Relaxed structures: Rh2Pt

One point defect at a time was put into Rh2Pt: Pt-on-Rh antisite; Pt vacancy. The perfect cell has 27 atoms. Its lattice was held, and the atoms relaxed.

A neutral Pt-on-Rh antisite in Rh2Pt (P-3m1), 27-atom cell, relaxed in r2SCAN:
{"group": "R3m", "cell": {"a": 8.168, "c": 19.99}, "sites": [["Pt", "3a", 0, 0, 0.0018], ["Pt", "9b", 0.1101, 0.555, 0.555], ["Pt", "9b", 0.111, 0.222, 0.5555], ["Pt", "9b", 0.1111, 0.2222, 0.2222], ["Rh", "3a", 0, 0, 0.3355], ["Rh", "3a", 0, 0, 0.669], ["Rh", "9b", 0.2213, 0.4427, 0.7763], ["Rh", "9b", 0.2221, 0.111, 0.4422], ["Rh", "9b", 0.2222, 0.1111, 0.7755], ["Rh", "18c", 0.0023, 0.3333, 0.3356]]}

A neutral Pt-on-Rh antisite in Rh2Pt (P-3m1), 27-atom cell, relaxed in PBEsol:
{"group": "R3m", "cell": {"a": 8.125, "c": 19.874}, "sites": [["Pt", "3a", 0, 0, 0.0017], ["Pt", "9b", 0.1101, 0.5551, 0.555], ["Pt", "9b", 0.111, 0.2221, 0.5555], ["Pt", "9b", 0.1111, 0.2222, 0.2222], ["Rh", "3a", 0, 0, 0.3353], ["Rh", "3a", 0, 0, 0.6688], ["Rh", "9b", 0.2214, 0.4428, 0.7764], ["Rh", "9b", 0.2221, 0.111, 0.4423], ["Rh", "9b", 0.2222, 0.1111, 0.7757], ["Rh", "18c", 0.0021, 0.3333, 0.3354]]}

A neutral Pt vacancy in Rh2Pt (P-3m1), 27-atom cell, relaxed in r2SCAN:
{"group": "R-3m", "cell": {"a": 8.168, "c": 19.99}, "sites": [["Pt", "6c", 0, 0, 0.3337], ["Pt", "18f", 0, 0.3231, 0], ["Rh", "18h", 0.1084, 0.5542, 0.2201], ["Rh", "18h", 0.1086, 0.2173, 0.8878], ["Rh", "18h", 0.1106, 0.2213, 0.2211]]}

A neutral Pt vacancy in Rh2Pt (P-3m1), 27-atom cell, relaxed in PBEsol:
{"group": "R-3m", "cell": {"a": 8.125, "c": 19.874}, "sites": [["Pt", "6c", 0, 0, 0.3338], ["Pt", "18f", 0, 0.3237, 0], ["Rh", "18h", 0.1086, 0.5543, 0.2204], ["Rh", "18h", 0.1091, 0.2182, 0.8877], ["Rh", "18h", 0.1108, 0.2215, 0.2212]]}
